CsInTe2 (C2)

CsInTe2 was derived from CsGaSe2 (C2) by replacing Se by Te, then replacing Ga by In.

Structure relaxed by PBEsol in our DFT code. Also run on that structure: the hybrid HSE06 (VASP). Relaxed separately: the machine-learned potential PET-OMAD-S and r2SCAN (our DFT code).

Computing times, on virtual CPUs of a shared AMD EPYC server
Method | k-points | One run
PBEsol (our DFT code) | 4×4×4 | 61 s on 1 CPU
r2SCAN (our DFT code) | 4×4×4 | 68 s on 1 CPU
B3PW91 (VASP) | 2×2×2 | not given
HSE06 (VASP) | 2×2×2 | not given
PET-OMAD-S | n/a | under 1 s on 1 CPU
One run is the wall time to compute the 8-atom cell from scratch, at fixed geometry with those k-points, plus any analysis of its bands, orbitals and charges, which differs between methods.

Spin-orbit coupling is left out of the properties listed below, though the crystal holds Te.

{"space_group": "C2 (No. 5)", "abc_angstrom": [13.75, 8.081, 7.22], "angles": [90, 100.17, 90], "sites": [["In", "2a", 0, 0.6171, 0], ["In", "2b", 0, 0.6119, 0.5], ["Te", "4c", 0.3881, 0.3063, 0.2137], ["Te", "4c", 0.1234, 0.4518, 0.2909], ["Cs", "4c", 0.1672, 0.9853, 0.2859]]}

At 0 K, PBEsol finds a vibration that is very soft or unstable.

Property | PBEsol | HSE06 | PET-OMAD-S | r2SCAN
Band gap (eV) | 1.50 | 2.27 | n/a | 2.05
Formation energy (eV/atom) | −0.659 | n/a | −0.664 | −0.884
Volume per atom (Å³) | 49.35 | n/a | 49.03 | 52.41
Bulk modulus (GPa) | 10 | n/a | 9 | 9
Harmonic-mean electron mass (m_e) | 0.942 | n/a | n/a | 1.269
Harmonic-mean hole mass (m_e) | 0.41 | n/a | n/a | 0.63
Long-wavelength refractive index | 2.24 | n/a | n/a | 2.04
Shear modulus (GPa) | 4 | n/a | 3 | 3
Debye temperature from elasticity (K) | 87 | n/a | 81 | 83
Highest TO phonon at Γ (cm⁻¹) | 195 | n/a | 194 | 198

In PBEsol the gap is indirect; the valence edge is mainly Te p; the conduction edge is mainly Te p and In s.